Relaxed structures: Bi3Te2Se2

The amount of Br in Bi3Te2Se2 was varied, by putting it in place of one Se atom in cells of 35, 21 and 14 atoms. In each cell the atoms and the lattice relaxed.

Bi3Te2Se2 (C2/m), relaxed in HSE03 (our DFT code):
{"group": "C2/m", "cell": {"a": 14.306, "b": 4.344, "c": 7.638, "beta": 94.84}, "sites": [["Bi", "2a", 0, 0, 0], ["Bi", "4i", 0.2426, 0.5, 0.2493], ["Se", "4i", 0.1299, 0.5, 0.9155], ["Te", "4i", 0.1199, 0, 0.3791]]}

Bi3Te2Se2 (C2/m), relaxed in HSE06 (our DFT code):
{"group": "C2/m", "cell": {"a": 14.317, "b": 4.332, "c": 7.636, "beta": 94.75}, "sites": [["Bi", "2a", 0, 0, 0], ["Bi", "4i", 0.2423, 0.5, 0.2497], ["Se", "4i", 0.1299, 0.5, 0.9163], ["Te", "4i", 0.1198, 0, 0.3794]]}

Bi3Te2Se2 (C2/m), relaxed in LDA (CP2K):
{"group": "C2/m", "cell": {"a": 14.076, "b": 4.307, "c": 7.357, "beta": 94.41}, "sites": [["Bi", "2a", 0, 0, 0], ["Bi", "4i", 0.2408, 0.5, 0.2479], ["Se", "4i", 0.1289, 0.5, 0.9017], ["Te", "4i", 0.1148, 0, 0.3879]]}

Br substituting for Se in Bi3Te2Se2 (C2/m), 10% Br, relaxed in PBEsol (our DFT code):
35
Lattice="-6.459 2.1906 -7.421 7.6337 2.2112 -7.2602 0.572 -8.8016 -7.3412" pbc="T T T"
Te 3.153 -4.381 -19.156
Te -0.285 -4.461 -17.508
Bi 4.931 -4.401 -16.461
Se 3.033 -2.19 -15.372
Bi 1.286 -4.309 -14.729
Bi 1.156 0.004 -14.675
Bi 1.164 4.398 -14.668
Se -0.702 -2.21 -13.991
Se -0.7 2.205 -13.978
Se 6.327 -4.381 -13.905
Br -0.626 -6.603 -13.842
Bi 4.458 -6.574 -12.857
Bi -2.677 -4.344 -12.884
Bi -2.549 -0.011 -12.909
Bi 4.493 -2.193 -12.804
Te -4.48 -2.17 -11.928
Te 2.607 -4.363 -11.846
Te 2.582 0.001 -11.809
Te -0.869 -4.399 -10.199
Te -0.876 0.017 -10.191
Te 6.209 -2.225 -10.1
Bi -2.839 2.192 -9.334
Bi -2.686 -2.175 -9.192
Bi 4.368 -4.433 -9.113
Bi 4.368 0 -9.111
Se -4.616 -0.028 -8.089
Se 2.419 -6.601 -8.031
Se 2.437 -2.214 -8.044
Se 2.48 2.188 -8.029
Bi 0.557 -4.394 -7.354
Bi 0.683 -0.095 -7.424
Se -1.284 -2.166 -6.663
Bi -3.249 -0.06 -5.518
Te 2.014 0.001 -4.514
Te -1.419 -0.023 -2.834

Br substituting for Se in Bi3Te2Se2 (C2/m), 10% Br, relaxed in r2SCAN (our DFT code):
35
Lattice="-6.7066 2.088 -7.657 7.9214 2.1101 -7.486 0.591 -8.6958 -7.6625" pbc="T T T"
Te 3.262 -4.495 -19.889
Te -0.295 -4.484 -18.073
Bi 5.14 -4.429 -17.105
Se 3.152 -2.268 -15.793
Bi 1.344 -4.307 -15.223
Bi 1.186 -0.105 -15.157
Se 6.541 -4.431 -14.525
Se -0.752 -2.283 -14.543
Se -0.759 2.021 -14.519
Br -0.577 -6.582 -14.281
Bi -2.706 -0.161 -13.358
Bi 4.571 -6.602 -13.296
Bi -2.802 -4.413 -13.3
Bi 4.649 -2.275 -13.183
Te 2.76 -4.405 -12.263
Te -4.617 -2.288 -12.343
Te 2.747 -0.125 -12.189
Te -0.917 -4.372 -10.571
Te -1.011 -0.027 -10.644
Te 6.441 -2.229 -10.415
Bi -2.923 2.13 -9.719
Bi -2.758 -2.182 -9.576
Bi 4.585 -4.4 -9.475
Bi 4.555 -0.053 -9.431
Se 2.494 -6.541 -8.276
Se 2.504 -2.25 -8.312
Se -4.795 -0.089 -8.299
Se 2.611 2.103 -8.158
Bi 0.601 -8.682 -7.667
Bi 0.569 -4.406 -7.676
Bi 0.712 -0.17 -7.649
Se -1.355 -2.169 -7.027
Bi -3.394 -0.103 -5.726
Te 2.07 -0.077 -4.732
Te -1.541 -0.007 -2.962

Br substituting for Se in Bi3Te2Se2 (C2/m), 10% Br, relaxed in LDA (CP2K):
35
Lattice="-6.528 2.1751 -7.3895 7.6799 2.1513 -7.2117 0.5947 -8.6344 -7.2936" pbc="T T T"
Te 3.135 -4.311 -19.021
Te -0.275 -4.348 -17.439
Bi 5.005 -4.312 -16.376
Se 3.047 -2.154 -15.288
Bi 1.283 -4.215 -14.639
Bi 1.142 0.01 -14.593
Bi 1.146 4.323 -14.594
Se -0.725 -2.162 -13.909
Se -0.733 2.167 -13.898
Se 6.373 -4.31 -13.818
Br -0.629 -6.474 -13.73
Bi 4.461 -6.468 -12.771
Bi -2.736 -4.258 -12.802
Bi -2.621 -0.006 -12.835
Bi 4.482 -2.171 -12.718
Te -4.545 -2.127 -11.83
Te 2.599 -4.3 -11.748
Te 2.565 -0.021 -11.709
Te -0.839 -4.291 -10.168
Te -0.877 0.05 -10.166
Te 6.28 -2.179 -10.062
Bi -2.848 2.181 -9.286
Bi -2.673 -2.11 -9.152
Bi 4.439 -4.347 -9.066
Bi 4.427 0.007 -9.061
Se -4.661 -0.008 -8.059
Se 2.451 -6.473 -7.983
Se 2.46 -2.162 -8
Se 2.491 2.151 -7.99
Bi 0.678 -0.094 -7.375
Bi 0.562 -4.31 -7.309
Se -1.3 -2.12 -6.618
Bi -3.32 -0.055 -5.487
Te 2.004 -0.016 -4.454
Te -1.407 0.001 -2.858

Br substituting for Se in Bi3Te2Se2 (C2/m), 16.7% Br, relaxed in PBEsol (our DFT code):
21
Lattice="-0.5705 4.4142 7.3292 -7.0449 -6.6273 -0.0894 7.0556 -6.6393 0.1043" pbc="T T T"
Bi -0.043 -0.004 0.061
Se -1.861 -11.007 0.708
Se -1.872 -2.252 0.696
Br -1.773 -6.638 0.849
Bi 3.359 -6.612 1.812
Bi -3.797 -4.391 1.812
Bi 3.254 -2.269 1.95
Te 1.436 -8.827 2.812
Te 1.444 -4.447 2.849
Te 1.424 -0.003 2.883
Te -2.006 -8.856 4.534
Te -2.048 -4.397 4.477
Te -2.028 -0.029 4.487
Bi -3.947 -2.203 5.29
Bi -3.869 -6.64 5.499
Bi 3.198 -4.435 5.594
Se 1.331 -2.215 6.645
Se 1.265 -6.673 6.655
Se 1.283 2.224 6.672
Bi -0.468 -4.52 7.226
Bi -0.451 0.085 7.261

Br substituting for Se in Bi3Te2Se2 (C2/m), 16.7% Br, relaxed in LDA (CP2K):
21
Lattice="-0.5734 4.3549 7.2985 -7.0811 -6.5332 -0.0921 7.0834 -6.536 0.0948" pbc="T T T"
Bi -0.037 -0.003 0.046
Se -1.883 -10.852 0.696
Se -1.884 -2.21 0.696
Br -1.779 -6.54 0.882
Bi 3.323 -6.509 1.799
Bi -3.844 -4.326 1.801
Bi 3.239 -2.234 1.932
Te 1.421 -8.697 2.827
Te 1.42 -4.373 2.85
Te 1.41 0 2.88
Te -2.047 -4.327 4.425
Te -2.014 -0.029 4.445
Te -2.001 -8.72 4.473
Bi -3.93 -2.165 5.277
Bi -3.861 -6.54 5.458
Bi 3.24 -4.357 5.557
Se 1.268 -6.557 6.605
Se 1.338 -2.183 6.606
Se 1.287 2.19 6.625
Bi -0.481 -4.453 7.204
Bi -0.467 0.098 7.228

Br substituting for Se in Bi3Te2Se2 (C2/m), 25% Br, relaxed in PBEsol (our DFT code):
14
Lattice="7.0449 -2.2407 0.1335 -0.5327 4.4612 7.2392 -0.5362 -4.5122 7.2667" pbc="T T T"
Te 1.486 -0.02 2.812
Te 5.014 -2.31 4.55
Bi 3.243 -0.05 5.551
Se 1.289 2.194 6.54
Se 1.316 -2.236 6.599
Bi -0.469 0.052 7.17
Bi -0.433 4.376 7.201
Se 4.666 -0.037 8.062
Br 4.722 -4.503 8.237
Bi 2.723 -2.215 9.117
Bi 2.769 2.176 9.126
Te 0.897 -0.001 10.074
Te 4.477 -2.25 11.862
Bi 2.557 -0.031 12.667

Br substituting for Se in Bi3Te2Se2 (C2/m), 25% Br, relaxed in LDA (CP2K):
14
Lattice="7.077 -2.2229 0.1323 -0.5467 4.3914 7.2083 -0.5325 -4.4544 7.2448" pbc="T T T"
Te 1.461 -0.032 2.824
Te 5.054 -2.283 4.504
Bi 3.281 -0.056 5.524
Se 1.288 2.164 6.502
Se 1.326 -2.223 6.568
Bi -0.471 0.051 7.141
Bi -0.457 4.302 7.174
Se 4.678 -0.06 8.034
Br 4.753 -4.451 8.242
Bi 2.696 -2.208 9.087
Bi 2.74 2.129 9.089
Te 0.884 -0.017 10.059
Te 4.517 -2.237 11.794
Bi 2.602 -0.043 12.614
